Relaxed structures: Pt3Si

In Pt3Si, one Pt atom in 24 (site 1 of 3) was replaced by Ni or Au. All runs used one cell of 32 atoms, in which the atoms and the lattice relaxed.

Pt3Si (C2/m), relaxed in HISS:
{"group": "C2/m", "cell": {"a": 7.646, "b": 7.811, "c": 5.354, "beta": 133.16}, "sites": [["Pt", "4g", 0, 0.1838, 0], ["Pt", "4h", 0, 0.2769, 0.5], ["Pt", "4i", 0.2173, 0.5, 0.3606], ["Si", "4i", 0.2159, 0.5, 0.9269]]}

Ni substituting for Pt (site 1 of 3) in Pt3Si (C2/m), 1 in 24, relaxed in r2SCAN:
32
Lattice="0 7.8106 0 -0.3432 0 -7.8258 -7.5329 3.9053 3.9159" pbc="T T T"
Pt -2.188 5.667 -5.854
Pt -2.204 2.097 -5.804
Pt -4.323 3.894 -5.298
Pt -0.478 7.787 -5.329
Si -2.081 3.893 -4.179
Si -5.918 7.884 -4.159
Pt -4.024 6.463 -3.911
Ni -4.024 9.265 -3.911
Si -2.13 7.884 -3.663
Si -5.966 3.893 -3.644
Pt -3.725 3.894 -2.525
Pt -7.57 7.787 -2.494
Pt -2.045 1.78 -2.006
Pt -5.86 5.667 -1.969
Pt -2.017 6.042 -1.991
Pt -5.843 9.908 -2.019
Pt -0.327 3.903 -1.39
Pt -4.178 7.818 -1.429
Si -5.774 3.886 -0.318
Si -1.951 7.806 -0.32
Pt -0.03 1.417 0.001
Pt -3.852 2.468 0.002
Pt -3.852 5.327 0.002
Pt -7.678 6.374 0.011
Pt -0.026 6.374 -0.008
Pt -7.674 9.228 0.002
Si -1.93 3.886 0.321
Si -5.753 7.806 0.323
Pt -7.377 3.903 1.393
Pt -3.526 7.818 1.432
Pt -5.687 6.042 1.994
Pt -5.66 9.59 2.009

Ni substituting for Pt (site 1 of 3) in Pt3Si (C2/m), 1 in 24, relaxed in PBEsol:
32
Lattice="0 7.7314 0 -0.3156 0 -7.7342 -7.5677 3.8657 3.8982" pbc="T T T"
Pt -2.171 5.63 -5.778
Pt -2.186 2.061 -5.729
Pt -4.279 3.853 -5.251
Pt -0.425 7.709 -5.291
Si -2.073 3.853 -4.074
Si -5.91 7.807 -4.04
Pt -4.021 6.353 -3.852
Ni -4.021 9.194 -3.852
Si -2.131 7.807 -3.664
Si -5.968 3.853 -3.629
Pt -3.762 3.853 -2.452
Pt -7.617 7.709 -2.412
Pt -2.04 1.78 -1.976
Pt -2.016 5.958 -1.959
Pt -5.855 9.792 -1.974
Pt -5.87 5.63 -1.925
Pt -0.282 3.861 -1.408
Pt -4.149 7.744 -1.436
Si -1.961 7.725 -0.26
Si -5.792 3.853 -0.239
Pt -0.032 1.423 0.001
Pt -3.863 2.423 0.016
Pt -3.863 5.302 0.016
Pt -7.697 6.287 0.037
Pt -0.029 6.287 -0.006
Pt -7.694 9.155 0.03
Si -1.934 3.853 0.27
Si -5.765 7.725 0.291
Pt -7.444 3.861 1.439
Pt -3.577 7.744 1.467
Pt -5.71 5.958 1.99
Pt -5.686 9.511 2.007

Ni substituting for Pt (site 1 of 3) in Pt3Si (C2/m), 1 in 24, relaxed in HSE06:
32
Lattice="0 7.7887 0 -0.3299 0 -7.7756 -7.5221 3.8943 3.9031" pbc="T T T"
Pt -2.189 2.111 -5.771
Pt -2.172 5.643 -5.812
Pt -4.307 3.885 -5.268
Pt -0.474 7.771 -5.301
Si -2.065 3.881 -4.13
Si -5.885 7.857 -4.104
Pt -4.008 6.415 -3.88
Ni -4.008 9.233 -3.88
Si -2.132 7.857 -3.657
Si -5.952 3.881 -3.63
Pt -3.71 3.885 -2.492
Pt -7.543 7.771 -2.459
Pt -2.035 1.762 -1.995
Pt -2.008 6.037 -1.972
Pt -5.828 9.9 -1.989
Pt -5.844 5.643 -1.949
Pt -0.326 3.892 -1.398
Pt -4.167 7.799 -1.427
Si -5.76 3.88 -0.281
Si -1.944 7.784 -0.293
Pt -0.031 1.423 0
Pt -3.844 2.452 0.008
Pt -3.844 5.322 0.008
Pt -7.661 6.345 0.019
Pt -0.026 6.345 -0.004
Pt -7.656 9.211 0.015
Si -1.927 3.88 0.297
Si -5.743 7.784 0.308
Pt -7.361 3.892 1.414
Pt -3.52 7.799 1.442
Pt -5.679 6.037 1.987
Pt -5.652 9.551 2.011

Ni substituting for Pt (site 1 of 3) in Pt3Si (C2/m), 1 in 24, relaxed in HISS:
32
Lattice="0 7.7698 0 -0.3309 0 -7.7488 -7.4925 3.8849 3.8874" pbc="T T T"
Pt -2.182 2.118 -5.752
Pt -2.166 5.621 -5.792
Pt -0.481 7.752 -5.278
Pt -4.297 3.875 -5.246
Si -2.054 3.872 -4.113
Si -5.856 7.84 -4.087
Pt -3.994 6.397 -3.868
Ni -3.994 9.195 -3.868
Si -5.935 3.872 -3.623
Si -2.133 7.84 -3.649
Pt -3.692 3.875 -2.49
Pt -7.508 7.752 -2.458
Pt -2.028 1.75 -1.991
Pt -2.002 6.033 -1.968
Pt -5.807 9.888 -1.983
Pt -5.823 5.621 -1.944
Pt -0.332 3.884 -1.388
Pt -4.157 7.78 -1.419
Si -5.736 3.871 -0.282
Si -1.936 7.766 -0.293
Pt -0.033 1.415 0
Pt -3.829 2.449 0.006
Pt -3.829 5.305 0.006
Pt -7.63 6.332 0.017
Pt -0.028 6.332 -0.004
Pt -7.625 9.185 0.013
Si -1.922 3.871 0.295
Si -5.722 7.766 0.306
Pt -7.326 3.884 1.401
Pt -3.501 7.78 1.432
Pt -5.656 6.033 1.981
Pt -5.63 9.52 2.004

Au substituting for Pt (site 1 of 3) in Pt3Si (C2/m), 1 in 24, relaxed in r2SCAN:
32
Lattice="0 7.8723 0 -0.3463 0 -7.9025 -7.5325 3.9361 3.9518" pbc="T T T"
Pt -2.182 2.173 -5.95
Pt -2.191 5.737 -5.919
Pt -4.373 3.955 -5.358
Pt -0.505 7.893 -5.369
Si -2.098 3.947 -4.28
Si -6.039 7.794 -4.303
Pt -0.187 2.497 -3.964
Pt -4.026 6.495 -3.951
Au -4.026 9.345 -3.951
Pt -0.181 5.372 -3.945
Pt -7.865 10.369 -3.938
Si -5.954 3.947 -3.622
Si -2.013 7.794 -3.598
Pt -3.679 3.955 -2.544
Pt -7.546 7.893 -2.533
Pt -2.01 1.746 -1.997
Pt -5.861 5.737 -1.983
Pt -5.87 10.045 -1.952
Pt -2.009 6.079 -1.942
Pt -0.382 3.917 -1.428
Pt -4.186 7.874 -1.407
Si -5.771 3.95 -0.324
Si -1.918 7.873 -0.299
Pt -3.853 2.498 0
Pt -3.853 5.367 0
Si -1.935 3.95 0.325
Si -5.787 7.873 0.3
Pt -7.324 3.917 1.428
Pt -3.52 7.874 1.407
Pt -5.697 6.079 1.942
Pt -5.696 9.618 1.997
Pt -7.525 5.372 3.946

Au substituting for Pt (site 1 of 3) in Pt3Si (C2/m), 1 in 24, relaxed in PBEsol:
32
Lattice="0 7.7869 0 -0.3241 0 -7.8057 -7.5678 3.8935 3.9261" pbc="T T T"
Pt -2.173 2.127 -5.868
Pt -2.181 5.69 -5.844
Pt -4.334 3.911 -5.318
Pt -0.455 7.803 -5.343
Si -2.092 3.904 -4.171
Si -6.04 7.714 -4.18
Pt -0.173 2.441 -3.912
Pt -0.17 5.344 -3.898
Pt -4.027 6.388 -3.891
Au -4.027 9.262 -3.891
Pt -7.881 10.228 -3.87
Si -5.961 3.904 -3.611
Si -2.013 7.714 -3.602
Pt -3.72 3.911 -2.465
Pt -7.599 7.803 -2.44
Pt -2.01 1.75 -1.963
Pt -5.873 5.69 -1.938
Pt -2.011 6.001 -1.917
Pt -5.881 9.914 -1.915
Pt -0.337 3.881 -1.447
Pt -4.159 7.789 -1.412
Si -5.792 3.903 -0.254
Si -1.925 7.789 -0.242
Pt -3.865 2.444 0.012
Pt -3.865 5.335 0.012
Si -1.938 3.903 0.277
Si -5.805 7.789 0.265
Pt -3.571 7.789 1.436
Pt -7.393 3.881 1.47
Pt -5.719 6.001 1.941
Pt -5.72 9.536 1.987
Pt -7.56 5.344 3.921

Au substituting for Pt (site 1 of 3) in Pt3Si (C2/m), 1 in 24, relaxed in HSE06:
32
Lattice="0 7.8321 0 -0.3331 0 -7.8454 -7.5415 3.9161 3.9362" pbc="T T T"
Pt -2.173 2.173 -5.901
Pt -2.182 5.696 -5.873
Pt -4.36 3.935 -5.325
Pt -0.491 7.851 -5.346
Si -2.085 3.928 -4.215
Si -6.036 7.749 -4.236
Pt -0.177 2.472 -3.934
Pt -0.173 5.357 -3.916
Pt -4.021 6.449 -3.916
Au -4.021 9.309 -3.916
Pt -7.864 10.305 -3.898
Si -5.956 3.928 -3.617
Si -2.005 7.749 -3.596
Pt -3.681 3.935 -2.506
Pt -7.55 7.851 -2.486
Pt -2.007 1.727 -1.981
Pt -5.859 5.696 -1.959
Pt -2.007 6.06 -1.924
Pt -5.868 10.005 -1.93
Pt -0.373 3.9 -1.431
Pt -4.179 7.834 -1.404
Si -5.768 3.928 -0.284
Si -1.916 7.835 -0.264
Pt -3.854 2.476 0.007
Pt -3.854 5.35 0.007
Si -1.94 3.928 0.298
Si -5.792 7.835 0.278
Pt -7.335 3.9 1.444
Pt -3.529 7.834 1.417
Pt -5.701 6.06 1.938
Pt -5.701 9.559 1.994
Pt -7.535 5.357 3.93

Au substituting for Pt (site 1 of 3) in Pt3Si (C2/m), 1 in 24, relaxed in HISS:
32
Lattice="0 7.811 0 -0.3327 0 -7.8211 -7.5168 3.9055 3.9233" pbc="T T T"
Pt -2.166 2.178 -5.884
Pt -2.176 5.671 -5.854
Pt -4.352 3.925 -5.303
Pt -0.495 7.83 -5.321
Si -2.075 3.916 -4.199
Si -6.016 7.725 -4.223
Pt -0.177 2.471 -3.923
Pt -0.173 5.337 -3.903
Pt -4.008 6.437 -3.904
Au -4.008 9.283 -3.904
Pt -7.839 10.282 -3.885
Si -5.94 3.916 -3.609
Si -2 7.725 -3.585
Pt -3.664 3.925 -2.506
Pt -7.521 7.83 -2.487
Pt -1.999 1.712 -1.976
Pt -5.84 5.671 -1.955
Pt -2 6.053 -1.917
Pt -5.85 9.989 -1.924
Pt -0.376 3.889 -1.418
Pt -4.17 7.812 -1.394
Si -5.746 3.919 -0.282
Si -1.908 7.815 -0.26
Pt -3.842 2.473 0.006
Pt -3.842 5.332 0.006
Si -1.937 3.919 0.295
Si -5.776 7.815 0.272
Pt -7.307 3.889 1.431
Pt -3.514 7.812 1.407
Pt -5.683 6.053 1.929
Pt -5.684 9.523 1.989
Pt -7.51 5.337 3.916
